Computed properties of InGa3S4 (Pm)

InGa3S4 was derived from InS (Pnnm) by replacing 75% of the In by Ga in an ordered pattern.

PBEsol: plane-wave DFT (VASP), gave the structure
G0W0@PBE: many-body GW (VASP), at the PBEsol geometry

Computing times, on virtual CPUs of a shared Intel Xeon server
Method | k-points | One run
PBEsol (VASP) | 6×3×7 | 98 s on 1 CPU
G0W0@PBE (VASP) | 3×1×3 | 8.2 min on 4 CPUs
One run is the wall time to compute the 8-atom cell from scratch, at fixed geometry with those k-points, plus any analysis of its bands, orbitals and charges, which differs between methods.

The G0W0@PBE k-mesh misses a band edge, which was reached by a step of 0.40 eV along the PBEsol bands. The formation energy's elemental references include the S8 molecule.

The crystal is monoclinic (Pm). Its primitive cell in extended XYZ format, in Å:
8
Lattice="4.5411 0 0.0448 -0.084 0 -9.8678 0 3.7025 0" pbc="T T T"
S 2.508 1.851 -8.422
S 1.939 1.851 -1.507
S 0.1 0 -6.534
S 4.242 0 -3.309
In 1.759 1.851 -6.021
Ga 2.823 1.851 -3.633
Ga 3.937 0 -8.712
Ga 0.52 0 -1.153

At 0 K, PBEsol finds no imaginary vibration at the zone centre. Its PBEsol energy of mixing from InS and GaS in the Pnnm structure is +10 meV/atom.

Property | Method and value
Band gap (eV) | PBEsol gives 1.70, G0W0@PBE gives 2.65
Formation energy (eV/atom) | PBEsol gives −0.571
Volume per atom (Å³) | PBEsol gives 20.74
Mean static permittivity | PBEsol gives 14.8
Bulk modulus (GPa) | PBEsol gives 33
Harmonic-mean electron mass (m_e) | PBEsol gives 0.333
Harmonic-mean hole mass (m_e) | PBEsol gives 0.62
Long-wavelength refractive index | PBEsol gives 3.05

In PBEsol the gap is indirect; the valence edge is mainly S p; the conduction edge is mainly Ga s and S p. The machine-learned potential PET-OMat-S has no result, as it relaxes the crystal to another structure.